Relaxed structures: MgTe

In MgTe, one Te atom in 12 (site 3 of 3) was replaced by P, S or Cl. All runs used one cell of 24 atoms, in which the atoms and the lattice relaxed.

P substituting for Te (site 3 of 3) in MgTe (R3m), 1 in 12, spin-polarized, relaxed in r2SCAN (our DFT code):
{"group": "R3m", "cell": {"a": 9.04, "c": 33.563}, "sites": [["Mg", "3a", 0, 0, 0.0477], ["Mg", "3a", 0, 0, 0.2783], ["Mg", "3a", 0, 0, 0.5018], ["Mg", "9b", 0.0007, 0.5003, 0.0551], ["Mg", "9b", 0.1669, 0.3337, 0.8324], ["Mg", "9b", 0.1809, 0.3618, 0.6129], ["P", "3a", 0, 0, 0.9731], ["Te", "3a", 0, 0, 0.1949], ["Te", "3a", 0, 0, 0.4182], ["Te", "9b", 0.1682, 0.3364, 0.5291], ["Te", "9b", 0.1682, 0.3364, 0.3052], ["Te", "9b", 0.1688, 0.3376, 0.7491]]}

P substituting for Te (site 3 of 3) in MgTe (R3m), 1 in 12, spin-polarized, relaxed in PBEsol (our DFT code):
{"group": "R3m", "cell": {"a": 9.001, "c": 33.39}, "sites": [["Mg", "3a", 0, 0, 0.047], ["Mg", "3a", 0, 0, 0.2789], ["Mg", "3a", 0, 0, 0.5017], ["Mg", "9b", 0.1667, 0.3333, 0.3882], ["Mg", "9b", 0.1668, 0.3337, 0.8324], ["Mg", "9b", 0.1822, 0.3645, 0.6134], ["P", "3a", 0, 0, 0.9727], ["Te", "3a", 0, 0, 0.1953], ["Te", "3a", 0, 0, 0.418], ["Te", "9b", 0.168, 0.3361, 0.5293], ["Te", "9b", 0.1692, 0.3384, 0.305], ["Te", "9b", 0.1693, 0.3386, 0.7491]]}

P substituting for Te (site 3 of 3) in MgTe (R3m), 1 in 12, spin-polarized, relaxed in HSE06 (VASP) (doubtful):
{"group": "R3m", "cell": {"a": 9.016, "c": 33.571}, "sites": [["Mg", "3a", 0, 0, 0.0017], ["Mg", "3a", 0, 0, 0.547], ["Mg", "3a", 0, 0, 0.7782], ["Mg", "9b", 0.0001, 0.5001, 0.5551], ["Mg", "9b", 0.1667, 0.3335, 0.3323], ["Mg", "9b", 0.1823, 0.3645, 0.1129], ["P", "3a", 0, 0, 0.473], ["Te", "3a", 0, 0, 0.6951], ["Te", "3a", 0, 0, 0.9182], ["Te", "9b", 0.1681, 0.3361, 0.0292], ["Te", "9b", 0.1686, 0.3373, 0.8054], ["Te", "9b", 0.1692, 0.3383, 0.2492]]}

S substituting for Te (site 3 of 3) in MgTe (R3m), 1 in 12, relaxed in r2SCAN (our DFT code):
{"group": "R3m", "cell": {"a": 9.057, "c": 33.149}, "sites": [["Mg", "3a", 0, 0, 0.0043], ["Mg", "3a", 0, 0, 0.5472], ["Mg", "3a", 0, 0, 0.7781], ["Mg", "9b", 0.0029, 0.5015, 0.5554], ["Mg", "9b", 0.1672, 0.3344, 0.332], ["Mg", "9b", 0.1801, 0.3602, 0.1143], ["S", "3a", 0, 0, 0.4717], ["Te", "3a", 0, 0, 0.694], ["Te", "3a", 0, 0, 0.9195], ["Te", "9b", 0.1677, 0.3354, 0.8047], ["Te", "9b", 0.1695, 0.339, 0.2476], ["Te", "9b", 0.1698, 0.3397, 0.0296]]}

S substituting for Te (site 3 of 3) in MgTe (R3m), 1 in 12, relaxed in PBEsol (our DFT code):
{"group": "R3m", "cell": {"a": 9.026, "c": 32.954}, "sites": [["Mg", "3a", 0, 0, 0.0471], ["Mg", "3a", 0, 0, 0.2784], ["Mg", "3a", 0, 0, 0.5048], ["Mg", "9b", 0.0034, 0.5017, 0.0554], ["Mg", "9b", 0.1673, 0.3347, 0.8319], ["Mg", "9b", 0.1803, 0.3607, 0.6145], ["S", "3a", 0, 0, 0.9716], ["Te", "3a", 0, 0, 0.1941], ["Te", "3a", 0, 0, 0.4198], ["Te", "9b", 0.1681, 0.3362, 0.3045], ["Te", "9b", 0.1697, 0.3393, 0.7474], ["Te", "9b", 0.1701, 0.3401, 0.5296]]}

S substituting for Te (site 3 of 3) in MgTe (R3m), 1 in 12, relaxed in HSE06 (our DFT code):
{"group": "R3m", "cell": {"a": 9.056, "c": 33.116}, "sites": [["Mg", "3a", 0, 0, 0.0472], ["Mg", "3a", 0, 0, 0.2782], ["Mg", "3a", 0, 0, 0.5043], ["Mg", "9b", 0.0029, 0.5014, 0.0554], ["Mg", "9b", 0.1673, 0.3345, 0.8321], ["Mg", "9b", 0.1801, 0.3602, 0.6143], ["S", "3a", 0, 0, 0.9717], ["Te", "3a", 0, 0, 0.1941], ["Te", "3a", 0, 0, 0.4194], ["Te", "9b", 0.1678, 0.3356, 0.3047], ["Te", "9b", 0.1696, 0.3391, 0.7475], ["Te", "9b", 0.1698, 0.3396, 0.5296]]}

Cl substituting for Te (site 3 of 3) in MgTe (R3m), 1 in 12, spin-polarized, relaxed in r2SCAN (our DFT code):
{"group": "R3m", "cell": {"a": 9.132, "c": 33.336}, "sites": [["Cl", "3a", 0, 0, 0.0256], ["Mg", "3a", 0, 0, 0.498], ["Mg", "3a", 0, 0, 0.7227], ["Mg", "3a", 0, 0, 0.9472], ["Mg", "9b", 0.0102, 0.5051, 0.7203], ["Mg", "9b", 0.1669, 0.3337, 0.834], ["Mg", "9b", 0.1679, 0.3359, 0.2783], ["Te", "3a", 0, 0, 0.5825], ["Te", "3a", 0, 0, 0.8065], ["Te", "9b", 0.0002, 0.5001, 0.0286], ["Te", "9b", 0.0019, 0.501, 0.585], ["Te", "9b", 0.0031, 0.5016, 0.8045]]}

Cl substituting for Te (site 3 of 3) in MgTe (R3m), 1 in 12, spin-polarized, relaxed in PBEsol (our DFT code):
{"group": "R3m", "cell": {"a": 9.102, "c": 33.156}, "sites": [["Cl", "3a", 0, 0, 0.9737], ["Mg", "3a", 0, 0, 0.0525], ["Mg", "3a", 0, 0, 0.2773], ["Mg", "3a", 0, 0, 0.5026], ["Mg", "9b", 0.0002, 0.5001, 0.4992], ["Mg", "9b", 0.0032, 0.5016, 0.0552], ["Mg", "9b", 0.1725, 0.345, 0.6134], ["Te", "3a", 0, 0, 0.1933], ["Te", "3a", 0, 0, 0.418], ["Te", "9b", 0.1668, 0.3335, 0.3047], ["Te", "9b", 0.1677, 0.3354, 0.748], ["Te", "9b", 0.1688, 0.3375, 0.5289]]}

Cl substituting for Te (site 3 of 3) in MgTe (R3m), 1 in 12, spin-polarized, relaxed in HSE06 (VASP):
{"group": "R3m", "cell": {"a": 9.122, "c": 33.309}, "sites": [["Cl", "3a", 0, 0, 0.0256], ["Mg", "3a", 0, 0, 0.4982], ["Mg", "3a", 0, 0, 0.7227], ["Mg", "3a", 0, 0, 0.947], ["Mg", "9b", 0.01, 0.505, 0.7203], ["Mg", "9b", 0.1669, 0.3338, 0.8339], ["Mg", "9b", 0.1679, 0.3357, 0.2782], ["Te", "3a", 0, 0, 0.5826], ["Te", "3a", 0, 0, 0.8065], ["Te", "9b", 0.0001, 0.5001, 0.0286], ["Te", "9b", 0.0017, 0.5009, 0.5849], ["Te", "9b", 0.0027, 0.5014, 0.8046]]}
